Relaxed structures: Sc3SbSe2

Films of Sc3SbSe2 with (010) faces were cut to different thicknesses. Each has the bulk's composition, and bare surfaces. Indices refer to the conventional cell of the ordered crystal (C2/c). On the cubic axes of the simpler crystal in which Se and Sb aren't told apart, (010) is of the type {110}. The in-plane lattice was held at the bulk's, and all atoms relaxed.

Sc3SbSe2 (C2/c), relaxed in PBEsol:
{"group": "C2/c", "cell": {"a": 6.787, "b": 11.728, "c": 6.779, "beta": 109.37}, "sites": [["Sb", "4e", 0, 0.4224, 0.25], ["Sc", "4d", 0.25, 0.25, 0.5], ["Sc", "8f", 0.2287, 0.0896, 0.9939], ["Se", "4e", 0, 0.0843, 0.25], ["Se", "4e", 0, 0.2561, 0.75]]}

The (010) surface of Sc3SbSe2 (C2/c), 5.9 Å film, relaxed in r2SCAN:
12
Lattice="6.8683 0.0015 0 -2.2794 6.4831 0 0 0 17.0442" pbc="T T F"
Sb 0.577 3.242 6.27
Se 5.151 0.001 6.588
Sc 2.916 1.586 6.836
Sc 5.107 4.899 6.836
Se 1.717 0 8.521
Sc -0.57 1.621 8.522
Se 4.011 3.243 8.523
Sc 1.725 4.863 8.522
Sc 2.812 1.657 10.208
Sc -1.658 4.827 10.208
Se 0.577 3.242 10.456
Sb 5.151 0.001 10.774

The (010) surface of Sc3SbSe2 (C2/c), 5.9 Å film, relaxed in PBEsol:
12
Lattice="6.7787 0.0001 0 -2.251 6.4032 0 0 0 17.0442" pbc="T T F"
Sb 0.569 3.202 6.282
Se 5.084 0 6.587
Sc 2.891 1.557 6.842
Sc 5.026 4.846 6.842
Se 1.695 0 8.521
Sc -0.563 1.601 8.522
Se 3.959 3.202 8.524
Sc 1.701 4.802 8.522
Sc 2.762 1.645 10.202
Sc -1.624 4.758 10.202
Se 0.569 3.202 10.458
Sb 5.084 0 10.762

The (010) surface of Sc3SbSe2 (C2/c), 11.7 Å film, relaxed in r2SCAN:
24
Lattice="6.8683 0.0015 0 -2.2794 6.4831 0 0 0 22.9084" pbc="T T F"
Sb 0.577 3.242 6.147
Se 5.151 0.001 6.518
Sc 2.905 1.59 6.84
Sc 5.118 4.895 6.84
Sc -0.536 1.664 8.344
Sc 1.691 4.82 8.344
Se 4.011 3.243 8.537
Se 1.717 0 8.554
Sb 5.151 0.001 10.429
Sc 2.838 1.684 10.405
Se 0.577 3.242 10.442
Sc -1.683 4.8 10.405
Sb 1.717 0 12.479
Sc 6.272 1.685 12.504
Se 4.011 3.243 12.466
Sc 1.751 4.8 12.504
Se 5.151 0.001 14.354
Se 0.577 3.242 14.371
Sc 2.898 1.665 14.565
Sc 5.125 4.82 14.565
Sc -0.529 1.589 16.069
Sc 1.684 4.894 16.069
Se 1.717 0 16.39
Sb 4.011 3.243 16.761

The (010) surface of Sc3SbSe2 (C2/c), 11.7 Å film, relaxed in PBEsol:
24
Lattice="6.7787 0.0001 0 -2.251 6.4032 0 0 0 22.9084" pbc="T T F"
Sb 0.569 3.202 6.193
Se 5.084 0 6.568
Sc 2.868 1.546 6.89
Sc 5.049 4.857 6.89
Sc -0.524 1.653 8.395
Sc 1.663 4.75 8.395
Se 1.695 0 8.617
Se 3.959 3.202 8.558
Sb 5.084 0 10.444
Sc 2.802 1.687 10.425
Sc 5.115 4.717 10.425
Se 0.569 3.202 10.455
Sb 1.695 0 12.465
Sc -0.587 1.687 12.483
Se 3.959 3.202 12.453
Sc 1.725 4.717 12.483
Se 5.084 0 14.291
Se 0.569 3.202 14.351
Sc 2.865 1.653 14.513
Sc 5.052 4.75 14.513
Sc -0.522 1.546 16.018
Sc 1.66 4.857 16.018
Se 1.695 0 16.341
Sb 3.959 3.202 16.716

The (010) surface of Sc3SbSe2 (C2/c), 17.6 Å film, relaxed in r2SCAN:
36
Lattice="6.8683 0.0015 0 -2.2794 6.4831 0 0 0 28.7725" pbc="T T F"
Sb 0.577 3.242 6.119
Se 5.151 0.001 6.49
Sc 2.899 1.58 6.81
Sc 5.124 4.905 6.81
Sc -0.536 1.663 8.31
Sc 1.691 4.821 8.31
Se 1.717 0 8.525
Se 4.011 3.243 8.472
Sb 5.151 0.001 10.404
Sc 2.854 1.717 10.353
Se 0.577 3.242 10.418
Sc 5.169 4.768 10.353
Sb 1.717 0 12.366
Se 4.011 3.243 12.42
Sc 6.272 1.689 12.454
Sc 1.751 4.797 12.454
Se 5.151 0.001 14.369
Sc 2.864 1.622 14.386
Se 0.577 3.242 14.404
Sc -1.71 4.862 14.386
Sc -0.544 1.554 16.318
Sc 1.698 4.93 16.318
Se 1.717 0 16.353
Sb 4.011 3.243 16.406
Se 5.151 0.001 18.354
Sc 2.875 1.526 18.419
Sb 0.577 3.242 18.369
Sc -1.72 4.958 18.419
Se 4.011 3.243 20.247
Se 1.717 0 20.3
Sc 6.265 1.58 20.463
Sc 1.758 4.905 20.463
Sc 2.829 1.663 21.963
Sc -1.675 4.821 21.963
Se 0.577 3.242 22.283
Sb 5.151 0.001 22.654

The (010) surface of Sc3SbSe2 (C2/c), 17.6 Å film, relaxed in PBEsol:
36
Lattice="6.7787 0.0001 0 -2.251 6.4032 0 0 0 28.7725" pbc="T T F"
Sb 0.569 3.202 6.207
Se 5.084 0 6.58
Sc 2.859 1.531 6.898
Sc 5.058 4.872 6.898
Sc -0.527 1.651 8.405
Sc 1.665 4.752 8.405
Se 3.959 3.202 8.524
Se 1.695 0 8.634
Sc 2.821 1.724 10.41
Sc 5.096 4.679 10.41
Sb 5.084 0 10.465
Se 0.569 3.202 10.469
Sb 1.695 0 12.379
Se 3.959 3.202 12.45
Sc -0.586 1.693 12.487
Sc 1.725 4.71 12.487
Se 5.084 0 14.348
Sc 2.827 1.601 14.386
Se 0.569 3.202 14.425
Sc -1.688 4.802 14.386
Se 1.695 0 16.323
Sc 6.239 1.509 16.286
Sc 1.678 4.895 16.286
Sb 3.959 3.202 16.393
Se 5.084 0 18.303
Sb 0.569 3.202 18.308
Sc 2.832 1.478 18.363
Sc -1.694 4.926 18.363
Se 3.959 3.202 20.138
Se 1.695 0 20.248
Sc 6.18 1.551 20.367
Sc 1.737 4.853 20.367
Sc 2.794 1.671 21.874
Sc -1.656 4.733 21.874
Se 0.569 3.202 22.192
Sb 5.084 0 22.565
